Crystal record: CsRbPtH4 (I-4m2)

CsRbPtH4 was derived from Rb2PdH4 (I4/mmm) by replacing 50% of the Rb by Cs in an ordered pattern, then replacing Pd by Pt.

How was it computed?
Our DFT code relaxed the cell in HSE06, with our DFT code's soft PAW datasets, plane waves to 420 eV, Gaussian smearing of 0.02 eV. That geometry also served for RPA@r2SCAN (VASP). A copy was also relaxed with r2SCAN (our DFT code).

Computing times, on virtual CPUs of a shared AMD EPYC server
Method | k-points | One run
HSE06 (our DFT code) | 6×6×6 | 68 s on 2 CPUs
HSE06 (VASP) | 3×3×3 | not given
r2SCAN (our DFT code) | 6×6×6 | 30 s on 1 CPU
mBJ (VASP) | 6×6×6 | not given
mTASK (VASP) | 6×6×6 | not given
B1WC (VASP) | 3×3×3 | not given
RPA@r2SCAN (VASP) | n/a | not given
HSE06+BSE (VASP) | 6×6×6 | not given
One run is the wall time to compute the 7-atom cell from scratch, at fixed geometry with those k-points, plus any analysis of its bands, orbitals and charges, which differs between methods. Semilocal runs correct the energies, forces and stresses of HSE06 (VASP) for a coarse k-mesh, and a single run's time leaves them out. The time of a method with +BSE in its name includes its semilocal bands and screening, but not the run whose gap it borrows. The RPA's time for a cell covers about twenty starts of its program, on the primitive cell and several k-meshes, which count as one run.

Spin-orbit coupling is left out of the properties listed below, though the crystal holds Pt. The RPA's numerical error is about 5 meV per atom in a crystal with a clear gap and 15 in one without, or at times three times that, so it doesn't resolve smaller differences.

What does the calculation predict?
Property | HSE06 | r2SCAN | RPA@r2SCAN
Band gap (eV) | 3.54 | 2.82 | n/a
Formation energy (eV/atom) | −0.466 | −0.475 | −0.402
Volume per atom (Å³) | 23.19 | 22.72 | n/a
Harmonic-mean electron mass (m_e) | 0.657 | 0.624 | n/a

In HSE06 the gap is indirect. mBJ in the program VASP disagrees on the harmonic-mean electron mass, giving 0.934 m_e. mTASK in the program VASP disagrees on the band gap, giving 5.00 eV. Excitons were added by the Bethe-Salpeter equation (HSE06+BSE, in VASP), on r2SCAN bands moved rigidly to the gap of HSE06. In tests, such excitons' binding energies lay 10 to 90% above those of published calculations. The ions are held still. In a polar crystal their screening weakens the real binding, at times severalfold if it is well under 1 eV. HSE06's gap is often 1 to 3 eV too narrow in a wide-gap crystal, and about 1 eV in a thin film, which puts the excitons too low by as much, and an index up to 15% too high. In HSE06+BSE, the lowest direct exciton's binding energy is 1.39 eV and the lowest bright exciton's energy is 2.31 eV. The binding energy counts from the smallest direct gap, and that exciton is bright.

What is known of its stability?
At 0 K, PBEsol in our DFT code finds no imaginary vibration at the zone centre.

Where are the atoms?
data_CsRbPtH4
_symmetry_space_group_name_H-M 'I-4m2'
_symmetry_Int_Tables_number 119
_cell_length_a 6.201
_cell_length_b 6.201
_cell_length_c 8.443
_cell_angle_alpha 90
_cell_angle_beta 90
_cell_angle_gamma 90
loop_
_atom_site_label
_atom_site_fract_x
_atom_site_fract_y
_atom_site_fract_z
H1 0.1882 0.1882 0
Cs1 0 0.5 0.25
Rb1 0.5 0 0.25
Pt1 0 0 0

Cs has 8 H at 3.09 Å; Rb has 8 H at 3.09 Å.